Relaxed structures: Mo2NbSnS8

A uniaxial stress strained Mo2NbSnS8 along [001]. Positive strain is tensile. Indices refer to the conventional cell of the ordered crystal (Amm2). On the hexagonal axes of the simpler crystal in which Sn and Nb aren't told apart, [001] is of the type <10-10>. The atoms and the rest of the lattice relaxed, so that the only stress is the imposed one.

Mo2NbSnS8 (Amm2), relaxed in r2SCAN+D3(BJ):
{"group": "Amm2", "cell": {"a": 12.149, "b": 6.776, "c": 11.48}, "sites": [["Mo", "2a", 0, 0, 0.3362], ["Mo", "2b", 0.5, 0, 0.163], ["Mo", "4d", 0, 0.2441, 0.5816], ["Nb", "4e", 0.5, 0.243, 0.9213], ["S", "4c", 0.1213, 0, 0.1651], ["S", "4c", 0.1268, 0, 0.6574], ["S", "4c", 0.3696, 0, 0.8369], ["S", "4c", 0.3762, 0, 0.3321], ["S", "8f", 0.127, 0.2344, 0.4205], ["S", "8f", 0.3694, 0.2313, 0.0832], ["Sn", "2a", 0, 0, 0.8352], ["Sn", "2b", 0.5, 0, 0.6623]]}

Mo2NbSnS8 (Amm2), relaxed in HSE06+D3(BJ):
{"group": "Amm2", "cell": {"a": 11.763, "b": 6.664, "c": 11.248}, "sites": [["Mo", "2a", 0, 0, 0.6656], ["Mo", "2b", 0.5, 0, 0.8355], ["Mo", "4d", 0, 0.2466, 0.4185], ["Nb", "4e", 0.5, 0.2425, 0.0773], ["S", "4c", 0.1257, 0, 0.8357], ["S", "4c", 0.1304, 0, 0.343], ["S", "4c", 0.3653, 0, 0.1631], ["S", "4c", 0.3724, 0, 0.6671], ["S", "8f", 0.1307, 0.2346, 0.5807], ["S", "8f", 0.365, 0.2308, 0.916], ["Sn", "2a", 0, 0, 0.1652], ["Sn", "2b", 0.5, 0, 0.3378]]}

Mo2NbSnS8 (Amm2), -0.8% uniaxial strain along [001], relaxed in r2SCAN+D3(BJ):
{"group": "Amm2", "cell": {"a": 12.157, "b": 6.802, "c": 11.385}, "sites": [["Mo", "2a", 0, 0, 0.6645], ["Mo", "2b", 0.5, 0, 0.8365], ["Mo", "4d", 0, 0.2439, 0.4186], ["Nb", "4e", 0.5, 0.2435, 0.0782], ["S", "4c", 0.1214, 0, 0.836], ["S", "4c", 0.1268, 0, 0.3425], ["S", "4c", 0.3699, 0, 0.1632], ["S", "4c", 0.376, 0, 0.6667], ["S", "8f", 0.1271, 0.2337, 0.5804], ["S", "8f", 0.3691, 0.2302, 0.9161], ["Sn", "2a", 0, 0, 0.164], ["Sn", "2b", 0.5, 0, 0.3385]]}

Mo2NbSnS8 (Amm2), -0.8% uniaxial strain along [001], relaxed in rVV10:
{"group": "Amm2", "cell": {"a": 12.161, "b": 6.93, "c": 11.606}, "sites": [["Mo", "2a", 0, 0, 0.6633], ["Mo", "2b", 0.5, 0, 0.8369], ["Mo", "4d", 0, 0.2418, 0.4185], ["Nb", "4e", 0.5, 0.2427, 0.0793], ["S", "4c", 0.1224, 0, 0.8357], ["S", "4c", 0.129, 0, 0.3435], ["S", "4c", 0.3679, 0, 0.1616], ["S", "4c", 0.3749, 0, 0.6671], ["S", "8f", 0.1292, 0.2308, 0.5789], ["S", "8f", 0.3676, 0.2275, 0.9176], ["Sn", "2a", 0, 0, 0.1632], ["Sn", "2b", 0.5, 0, 0.3392]]}

Mo2NbSnS8 (Amm2), -0.8% uniaxial strain along [001], relaxed in HSE06+D3(BJ):
{"group": "Amm2", "cell": {"a": 11.762, "b": 6.687, "c": 11.16}, "sites": [["Mo", "2a", 0, 0, 0.3338], ["Mo", "2b", 0.5, 0, 0.1653], ["Mo", "4d", 0, 0.2465, 0.5813], ["Nb", "4e", 0.5, 0.2428, 0.9232], ["S", "4c", 0.1258, 0, 0.1632], ["S", "4c", 0.1306, 0, 0.6567], ["S", "4c", 0.3655, 0, 0.837], ["S", "4c", 0.3722, 0, 0.3342], ["S", "8f", 0.1309, 0.2341, 0.4184], ["S", "8f", 0.3647, 0.23, 0.0849], ["Sn", "2a", 0, 0, 0.8352], ["Sn", "2b", 0.5, 0, 0.6615]]}

Mo2NbSnS8 (Amm2), -1.6% uniaxial strain along [001], relaxed in r2SCAN+D3(BJ):
{"group": "Amm2", "cell": {"a": 12.166, "b": 6.827, "c": 11.293}, "sites": [["Mo", "2a", 0, 0, 0.6654], ["Mo", "2b", 0.5, 0, 0.8357], ["Mo", "4d", 0, 0.2439, 0.419], ["Nb", "4e", 0.5, 0.244, 0.0776], ["S", "4c", 0.1215, 0, 0.8373], ["S", "4c", 0.1268, 0, 0.3427], ["S", "4c", 0.3702, 0, 0.1631], ["S", "4c", 0.3758, 0, 0.6655], ["S", "8f", 0.1273, 0.2331, 0.5814], ["S", "8f", 0.3689, 0.2293, 0.9151], ["Sn", "2a", 0, 0, 0.1634], ["Sn", "2b", 0.5, 0, 0.339]]}

Mo2NbSnS8 (Amm2), -1.6% uniaxial strain along [001], relaxed in rVV10:
{"group": "Amm2", "cell": {"a": 12.173, "b": 6.957, "c": 11.512}, "sites": [["Mo", "2a", 0, 0, 0.3356], ["Mo", "2b", 0.5, 0, 0.164], ["Mo", "4d", 0, 0.2415, 0.5811], ["Nb", "4e", 0.5, 0.2433, 0.9214], ["S", "4c", 0.1224, 0, 0.1628], ["S", "4c", 0.129, 0, 0.6564], ["S", "4c", 0.3684, 0, 0.8383], ["S", "4c", 0.3748, 0, 0.3343], ["S", "8f", 0.1292, 0.2301, 0.4201], ["S", "8f", 0.3673, 0.2266, 0.0835], ["Sn", "2a", 0, 0, 0.8374], ["Sn", "2b", 0.5, 0, 0.6603]]}

Mo2NbSnS8 (Amm2), -1.6% uniaxial strain along [001], relaxed in HSE06+D3(BJ):
{"group": "Amm2", "cell": {"a": 11.768, "b": 6.712, "c": 11.07}, "sites": [["Mo", "2a", 0, 0, 0.6669], ["Mo", "2b", 0.5, 0, 0.8341], ["Mo", "4d", 0, 0.2466, 0.4191], ["Nb", "4e", 0.5, 0.2432, 0.0763], ["S", "4c", 0.126, 0, 0.8381], ["S", "4c", 0.1305, 0, 0.3435], ["S", "4c", 0.3656, 0, 0.1625], ["S", "4c", 0.372, 0, 0.6647], ["S", "8f", 0.131, 0.2335, 0.5826], ["S", "8f", 0.3645, 0.2294, 0.9143], ["Sn", "2a", 0, 0, 0.1643], ["Sn", "2b", 0.5, 0, 0.3388]]}

Mo2NbSnS8 (Amm2), -2.4% uniaxial strain along [001], relaxed in r2SCAN+D3(BJ):
{"group": "Amm2", "cell": {"a": 12.176, "b": 6.853, "c": 11.201}, "sites": [["Mo", "2a", 0, 0, 0.6662], ["Mo", "2b", 0.5, 0, 0.8351], ["Mo", "4d", 0, 0.2438, 0.4193], ["Nb", "4e", 0.5, 0.2444, 0.0771], ["S", "4c", 0.1216, 0, 0.8387], ["S", "4c", 0.1267, 0, 0.3428], ["S", "4c", 0.3705, 0, 0.1629], ["S", "4c", 0.3756, 0, 0.6642], ["S", "8f", 0.1274, 0.2324, 0.5824], ["S", "8f", 0.3687, 0.2285, 0.9142], ["Sn", "2a", 0, 0, 0.1629], ["Sn", "2b", 0.5, 0, 0.3394]]}

Mo2NbSnS8 (Amm2), -2.4% uniaxial strain along [001], relaxed in rVV10:
{"group": "Amm2", "cell": {"a": 12.186, "b": 6.985, "c": 11.418}, "sites": [["Mo", "2a", 0, 0, 0.6653], ["Mo", "2b", 0.5, 0, 0.8354], ["Mo", "4d", 0, 0.2413, 0.4192], ["Nb", "4e", 0.5, 0.2439, 0.0779], ["S", "4c", 0.1224, 0, 0.8386], ["S", "4c", 0.1288, 0, 0.3435], ["S", "4c", 0.3688, 0, 0.162], ["S", "4c", 0.3746, 0, 0.6644], ["S", "8f", 0.1293, 0.2293, 0.5809], ["S", "8f", 0.367, 0.2258, 0.9155], ["Sn", "2a", 0, 0, 0.1618], ["Sn", "2b", 0.5, 0, 0.3404]]}

Mo2NbSnS8 (Amm2), -2.4% uniaxial strain along [001], relaxed in HSE06+D3(BJ):
{"group": "Amm2", "cell": {"a": 11.772, "b": 6.738, "c": 10.98}, "sites": [["Mo", "2a", 0, 0, 0.6676], ["Mo", "2b", 0.5, 0, 0.8334], ["Mo", "4d", 0, 0.2466, 0.4196], ["Nb", "4e", 0.5, 0.2433, 0.0757], ["S", "4c", 0.1261, 0, 0.8395], ["S", "4c", 0.1306, 0, 0.3438], ["S", "4c", 0.3658, 0, 0.1624], ["S", "4c", 0.3718, 0, 0.6633], ["S", "8f", 0.1313, 0.2326, 0.5836], ["S", "8f", 0.3643, 0.2285, 0.9133], ["Sn", "2a", 0, 0, 0.1637], ["Sn", "2b", 0.5, 0, 0.3393]]}

Mo2NbSnS8 (Amm2), -2.4% uniaxial strain along [001], other dimensions held, relaxed in r2SCAN+D3(BJ):
{"group": "Amm2", "cell": {"a": 12.145, "b": 6.779, "c": 11.201}, "sites": [["Mo", "2a", 0, 0, 0.666], ["Mo", "2b", 0.5, 0, 0.8353], ["Mo", "4d", 0, 0.2448, 0.4188], ["Nb", "4e", 0.5, 0.2443, 0.0776], ["S", "4c", 0.1225, 0, 0.8376], ["S", "4c", 0.1275, 0, 0.3424], ["S", "4c", 0.3694, 0, 0.1632], ["S", "4c", 0.3749, 0, 0.6652], ["S", "8f", 0.128, 0.2335, 0.5818], ["S", "8f", 0.368, 0.2297, 0.915], ["Sn", "2a", 0, 0, 0.1634], ["Sn", "2b", 0.5, 0, 0.3388]]}

Mo2NbSnS8 (Amm2), -2.4% uniaxial strain along [001], other dimensions held, relaxed in rVV10:
{"group": "Amm2", "cell": {"a": 12.149, "b": 6.904, "c": 11.418}, "sites": [["Mo", "2a", 0, 0, 0.3349], ["Mo", "2b", 0.5, 0, 0.1646], ["Mo", "4d", 0, 0.2424, 0.581], ["Nb", "4e", 0.5, 0.2438, 0.9218], ["S", "4c", 0.1233, 0, 0.1624], ["S", "4c", 0.1296, 0, 0.6566], ["S", "4c", 0.3677, 0, 0.838], ["S", "4c", 0.3739, 0, 0.3348], ["S", "8f", 0.13, 0.2307, 0.4194], ["S", "8f", 0.3664, 0.2272, 0.084], ["Sn", "2a", 0, 0, 0.8372], ["Sn", "2b", 0.5, 0, 0.6605]]}

Mo2NbSnS8 (Amm2), -2.4% uniaxial strain along [001], other dimensions held, relaxed in HSE06+D3(BJ):
{"group": "Amm2", "cell": {"a": 11.758, "b": 6.664, "c": 10.98}, "sites": [["Mo", "2a", 0, 0, 0.667], ["Mo", "2b", 0.5, 0, 0.8339], ["Mo", "4d", 0, 0.2475, 0.4188], ["Nb", "4e", 0.5, 0.2434, 0.0766], ["S", "4c", 0.1269, 0, 0.8381], ["S", "4c", 0.1313, 0, 0.3431], ["S", "4c", 0.3649, 0, 0.1627], ["S", "4c", 0.3712, 0, 0.6646], ["S", "8f", 0.1317, 0.2337, 0.5827], ["S", "8f", 0.3638, 0.2298, 0.9144], ["Sn", "2a", 0, 0, 0.1641], ["Sn", "2b", 0.5, 0, 0.3387]]}
